Relaxed structures: Cd2Mg2SSe3

In Cd2Mg2SSe3, a fraction x of the Cd atoms was replaced by Hg. Every composition used one cell of 16 atoms with 4 of these sites, and the atoms and the lattice relaxed.

Cd2Mg2SSe3 (Cm), relaxed in HSE06 (VASP):
{"group": "Cm", "cell": {"a": 7.347, "b": 4.241, "c": 13.728, "beta": 90.01}, "sites": [["Cd", "2a", 0.0001, 0, 0.2528], ["Cd", "2a", 0.1666, 0.5, 0.9883], ["Mg", "2a", 0.1666, 0.5, 0.5054], ["Mg", "2a", 0.5, 0.5, 0.7524], ["S", "2a", 0.5, 0.5, 0.9308], ["Se", "2a", 0.1666, 0.5, 0.6929], ["Se", "2a", 0.1668, 0.5, 0.1825], ["Se", "2a", 0.4999, 0.5, 0.4466]]}

Cd2Mg2SSe3 (Cm), relaxed in PBEsol (VASP):
{"group": "Cm", "cell": {"a": 7.305, "b": 4.22, "c": 13.643, "beta": 90.01}, "sites": [["Cd", "2a", 0.1669, 0.5, 0.9886], ["Cd", "2a", 0.4999, 0.5, 0.252], ["Mg", "2a", 0, 0, 0.7534], ["Mg", "2a", 0.1666, 0.5, 0.5045], ["S", "2a", 0.0002, 0, 0.9327], ["Se", "2a", 0, 0, 0.4452], ["Se", "2a", 0.1665, 0.5, 0.1824], ["Se", "2a", 0.1666, 0.5, 0.693]]}

Cd2Mg2SSe3 (Cm), relaxed in r2SCAN (VASP):
{"group": "Cm", "cell": {"a": 7.335, "b": 4.236, "c": 13.72, "beta": 90.0}, "sites": [["Cd", "2a", 0.3334, 0, 0.9883], ["Cd", "2a", 0.4999, 0.5, 0.253], ["Mg", "2a", 0.0002, 0, 0.7524], ["Mg", "2a", 0.3332, 0, 0.5054], ["S", "2a", 0.5, 0.5, 0.9306], ["Se", "2a", 0.3333, 0, 0.1823], ["Se", "2a", 0.3335, 0, 0.6929], ["Se", "2a", 0.4999, 0.5, 0.4467]]}

Cd3HgMg4S2Se6 (Cm), relaxed in PBEsol (VASP):
{"group": "Cm", "cell": {"a": 28.272, "b": 4.227, "c": 7.313, "beta": 104.98}, "sites": [["Cd", "2a", 0.006, 0, 0.6728], ["Cd", "2a", 0.0062, 0.5, 0.173], ["Cd", "2a", 0.3738, 0, 0.3746], ["Hg", "2a", 0.3735, 0.5, 0.8731], ["Mg", "2a", 0.1233, 0, 0.1232], ["Mg", "2a", 0.1235, 0.5, 0.6235], ["Mg", "2a", 0.2476, 0.5, 0.4133], ["Mg", "2a", 0.2477, 0, 0.915], ["S", "2a", 0.0337, 0, 0.0339], ["S", "2a", 0.0339, 0.5, 0.5343], ["Se", "2a", 0.1534, 0.5, 0.3196], ["Se", "2a", 0.1534, 0, 0.8201], ["Se", "2a", 0.2764, 0.5, 0.7762], ["Se", "2a", 0.2774, 0, 0.2776], ["Se", "2a", 0.4091, 0.5, 0.5736], ["Se", "2a", 0.4093, 0, 0.0778]]}

Cd3HgMg4S2Se6 (Cm), relaxed in r2SCAN (VASP):
{"group": "Cm", "cell": {"a": 28.442, "b": 4.242, "c": 7.34, "beta": 104.95}, "sites": [["Cd", "2a", 0.0062, 0, 0.6728], ["Cd", "2a", 0.0063, 0.5, 0.1728], ["Cd", "2a", 0.3733, 0, 0.3743], ["Hg", "2a", 0.3729, 0.5, 0.8726], ["Mg", "2a", 0.1238, 0, 0.1235], ["Mg", "2a", 0.124, 0.5, 0.6238], ["Mg", "2a", 0.2472, 0.5, 0.4129], ["Mg", "2a", 0.2472, 0, 0.9147], ["S", "2a", 0.0348, 0, 0.0348], ["S", "2a", 0.035, 0.5, 0.5352], ["Se", "2a", 0.1535, 0.5, 0.3195], ["Se", "2a", 0.1535, 0, 0.8201], ["Se", "2a", 0.2755, 0.5, 0.7755], ["Se", "2a", 0.2766, 0, 0.277], ["Se", "2a", 0.4092, 0.5, 0.5739], ["Se", "2a", 0.4093, 0, 0.0782]]}

CdHgMg2SSe3 (Cm), relaxed in PBEsol (VASP):
{"group": "Cm", "cell": {"a": 28.314, "b": 4.233, "c": 7.318, "beta": 104.96}, "sites": [["Cd", "2a", 0.0059, 0.5, 0.8403], ["Cd", "2a", 0.3738, 0, 0.3735], ["Hg", "2a", 0.0057, 0, 0.3393], ["Hg", "2a", 0.3732, 0.5, 0.8722], ["Mg", "2a", 0.1235, 0, 0.1239], ["Mg", "2a", 0.124, 0.5, 0.6238], ["Mg", "2a", 0.2476, 0.5, 0.082], ["Mg", "2a", 0.2477, 0, 0.58], ["S", "2a", 0.034, 0, 0.0322], ["S", "2a", 0.0344, 0.5, 0.5365], ["Se", "2a", 0.1535, 0.5, 0.9876], ["Se", "2a", 0.1537, 0, 0.487], ["Se", "2a", 0.2762, 0.5, 0.7761], ["Se", "2a", 0.2774, 0, 0.2769], ["Se", "2a", 0.4084, 0.5, 0.243], ["Se", "2a", 0.4092, 0, 0.7407]]}

CdHgMg2SSe3 (Cm), relaxed in r2SCAN (VASP):
{"group": "Cm", "cell": {"a": 28.49, "b": 4.247, "c": 7.345, "beta": 104.91}, "sites": [["Cd", "2a", 0.0062, 0.5, 0.8409], ["Cd", "2a", 0.3733, 0, 0.373], ["Hg", "2a", 0.0055, 0, 0.3391], ["Hg", "2a", 0.3725, 0.5, 0.8708], ["Mg", "2a", 0.124, 0, 0.1247], ["Mg", "2a", 0.1244, 0.5, 0.6244], ["Mg", "2a", 0.2472, 0.5, 0.0816], ["Mg", "2a", 0.2472, 0, 0.5795], ["S", "2a", 0.0351, 0, 0.0334], ["S", "2a", 0.0355, 0.5, 0.5379], ["Se", "2a", 0.1537, 0.5, 0.9878], ["Se", "2a", 0.1538, 0, 0.4873], ["Se", "2a", 0.2754, 0.5, 0.7753], ["Se", "2a", 0.2767, 0, 0.2763], ["Se", "2a", 0.4083, 0.5, 0.2425], ["Se", "2a", 0.4094, 0, 0.7406]]}

CdHg3Mg4S2Se6 (Cm), relaxed in PBEsol (VASP):
{"group": "Cm", "cell": {"a": 28.327, "b": 4.239, "c": 7.333, "beta": 105.0}, "sites": [["Cd", "2a", 0.0063, 0.5, 0.8404], ["Hg", "2a", 0.0062, 0, 0.3394], ["Hg", "2a", 0.3732, 0.5, 0.8724], ["Hg", "2a", 0.3733, 0, 0.374], ["Mg", "2a", 0.1237, 0, 0.124], ["Mg", "2a", 0.1239, 0.5, 0.6236], ["Mg", "2a", 0.2475, 0.5, 0.0808], ["Mg", "2a", 0.2476, 0, 0.5808], ["S", "2a", 0.0342, 0, 0.032], ["S", "2a", 0.0344, 0.5, 0.5365], ["Se", "2a", 0.1534, 0.5, 0.987], ["Se", "2a", 0.1536, 0, 0.487], ["Se", "2a", 0.2763, 0.5, 0.7761], ["Se", "2a", 0.2763, 0, 0.276], ["Se", "2a", 0.4088, 0.5, 0.2421], ["Se", "2a", 0.4094, 0, 0.7431]]}

CdHg3Mg4S2Se6 (Cm), relaxed in r2SCAN (VASP):
{"group": "Cm", "cell": {"a": 28.514, "b": 4.252, "c": 7.357, "beta": 104.94}, "sites": [["Cd", "2a", 0.4935, 0, 0.1594], ["Hg", "2a", 0.1273, 0.5, 0.6261], ["Hg", "2a", 0.1275, 0, 0.1291], ["Hg", "2a", 0.4941, 0.5, 0.661], ["Mg", "2a", 0.2529, 0.5, 0.4198], ["Mg", "2a", 0.2529, 0, 0.9195], ["Mg", "2a", 0.3756, 0, 0.3758], ["Mg", "2a", 0.3757, 0.5, 0.8753], ["S", "2a", 0.4645, 0, 0.4623], ["S", "2a", 0.4646, 0.5, 0.9668], ["Se", "2a", 0.0904, 0.5, 0.2566], ["Se", "2a", 0.0912, 0, 0.7584], ["Se", "2a", 0.2244, 0.5, 0.7247], ["Se", "2a", 0.2245, 0, 0.2248], ["Se", "2a", 0.3463, 0.5, 0.5127], ["Se", "2a", 0.3464, 0, 0.0127]]}

Hg2Mg2SSe3 (Cm), relaxed in HSE06 (VASP):
{"group": "Cm", "cell": {"a": 7.372, "b": 4.255, "c": 13.778, "beta": 90.01}, "sites": [["Hg", "2a", 0.0004, 0, 0.2543], ["Hg", "2a", 0.1663, 0.5, 0.9881], ["Mg", "2a", 0.1667, 0.5, 0.5054], ["Mg", "2a", 0.5, 0.5, 0.7512], ["S", "2a", 0.4998, 0.5, 0.9296], ["Se", "2a", "1/6", 0.5, 0.6924], ["Se", "2a", 0.167, 0.5, 0.1826], ["Se", "2a", 0.4999, 0.5, 0.4481]]}

Hg2Mg2SSe3 (Cm), relaxed in PBEsol (VASP):
{"group": "Cm", "cell": {"a": 7.344, "b": 4.244, "c": 13.693, "beta": 90.0}, "sites": [["Hg", "2a", 0.1666, 0.5, 0.0123], ["Hg", "2a", 0.4999, 0.5, 0.7463], ["Mg", "2a", 0.0001, 0, 0.2483], ["Mg", "2a", 0.1668, 0.5, 0.4952], ["S", "2a", 0, 0, 0.0689], ["Se", "2a", 0.0003, 0, 0.5524], ["Se", "2a", 0.1664, 0.5, 0.8177], ["Se", "2a", 0.1666, 0.5, 0.3072]]}

Hg2Mg2SSe3 (Cm), relaxed in r2SCAN (VASP):
{"group": "Cm", "cell": {"a": 7.367, "b": 4.256, "c": 13.791, "beta": 90.0}, "sites": [["Hg", "2a", 0.1669, 0.5, 0.9879], ["Hg", "2a", 0.4997, 0.5, 0.2551], ["Mg", "2a", 0.1668, 0.5, 0.5057], ["Mg", "2a", 0.4999, 0.5, 0.7507], ["S", "2a", 0.0002, 0, 0.9286], ["Se", "2a", 0.0002, 0, 0.4491], ["Se", "2a", 0.1664, 0.5, 0.1823], ["Se", "2a", 0.1665, 0.5, 0.6923]]}
